Relaxed structures: Sb2SeTe2

A uniaxial stress strained a sheet of Sb2SeTe2 along a shortest lattice vector. Positive strain is tensile. The atoms and the rest of the lattice relaxed, so that the only stress is the imposed one.

A sheet of Sb2SeTe2, relaxed in r2SCAN (VASP):
5
Lattice="4.2055 0 0 -2.1027 3.6421 0 0 0 20.2941" pbc="T T F"
Se 0 2.428 6.528
Sb 2.103 1.214 7.968
Te 0 0 10
Sb 0 2.428 12.032
Te 2.103 1.214 13.775

A sheet of Sb2SeTe2, -1.5% uniaxial strain along a shortest lattice vector, relaxed in r2SCAN (VASP):
5
Lattice="4.1428 0 0 -2.0714 3.6581 0 0 0 20.2941" pbc="T T F"
Se 0 2.465 6.509
Sb 2.071 1.258 7.96
Te 2.071 3.654 9.999
Sb 0 2.418 12.042
Te 2.071 1.179 13.794

A sheet of Sb2SeTe2, -1.5% uniaxial strain along a shortest lattice vector, relaxed in PBEsol (VASP):
5
Lattice="4.093 0 0 -2.0465 3.6142 0 0 0 20.2941" pbc="T T F"
Se 0 2.439 6.519
Sb 2.047 1.234 7.981
Te 2.046 3.613 10.001
Sb 0 2.389 12.021
Te 2.047 1.167 13.783

A sheet of Sb2SeTe2, -0.75% uniaxial strain along a shortest lattice vector, relaxed in r2SCAN (VASP):
5
Lattice="4.1743 0 0 -2.0872 3.6502 0 0 0 20.2941" pbc="T T F"
Se 0 2.447 6.519
Sb 2.087 1.236 7.965
Te 2.087 3.648 9.999
Sb 0 2.423 12.036
Te 2.087 1.196 13.784

A sheet of Sb2SeTe2, -0.75% uniaxial strain along a shortest lattice vector, relaxed in PBEsol (VASP):
5
Lattice="4.1242 0 0 -2.0621 3.6065 0 0 0 20.2941" pbc="T T F"
Se 0 2.419 6.528
Sb 2.062 1.217 7.985
Te -2.062 3.606 10.001
Sb 0 2.394 12.016
Te 2.062 1.183 13.773

A sheet of Sb2SeTe2, +0.75% uniaxial strain along a shortest lattice vector, relaxed in r2SCAN (VASP):
5
Lattice="4.2374 0 0 -2.1187 3.6338 0 0 0 20.2941" pbc="T T F"
Se 0 2.409 6.538
Sb 2.119 1.192 7.972
Te 0 0.002 9.999
Sb 0 2.433 12.027
Te 2.119 1.232 13.766

A sheet of Sb2SeTe2, +0.75% uniaxial strain along a shortest lattice vector, relaxed in PBEsol (VASP):
5
Lattice="4.1865 0 0 -2.0932 3.591 0 0 0 20.2941" pbc="T T F"
Se 0 2.379 6.549
Sb 2.093 1.183 7.994
Te 0 0.001 10.001
Sb 0 2.404 12.006
Te 2.093 1.216 13.754

A sheet of Sb2SeTe2, +1.5% uniaxial strain along a shortest lattice vector, relaxed in r2SCAN (VASP):
5
Lattice="4.2689 0 0 -2.1345 3.6251 0 0 0 20.2941" pbc="T T F"
Se 0 2.39 6.546
Sb 2.134 1.169 7.975
Te 0 0.004 9.999
Sb 0 2.437 12.024
Te 2.134 1.25 13.759

A sheet of Sb2SeTe2, +1.5% uniaxial strain along a shortest lattice vector, relaxed in PBEsol (VASP):
5
Lattice="4.2177 0 0 -2.1088 3.5831 0 0 0 20.2941" pbc="T T F"
Se 0 2.359 6.559
Sb 2.109 1.165 7.998
Te 0 0.001 10.001
Sb 0 2.409 12.001
Te 2.109 1.232 13.745

A sheet of Sb2SeTe2, +1.5% uniaxial strain along a shortest lattice vector, other dimensions held, relaxed in r2SCAN (VASP):
5
Lattice="4.2689 0 0 -2.1345 3.6424 0 0 0 20.2941" pbc="T T F"
Se 0 2.409 6.554
Sb 2.134 1.183 7.978
Te 0 0.004 9.999
Sb 0 2.443 12.021
Te 2.134 1.246 13.752

A sheet of Sb2SeTe2, +1.5% uniaxial strain along a shortest lattice vector, other dimensions held, relaxed in PBEsol (VASP):
5
Lattice="4.2177 0 0 -2.1088 3.5986 0 0 0 20.2941" pbc="T T F"
Se 0 2.376 6.567
Sb 2.109 1.177 8.002
Te 0 0.001 10.001
Sb 0 2.415 11.997
Te 2.109 1.229 13.737
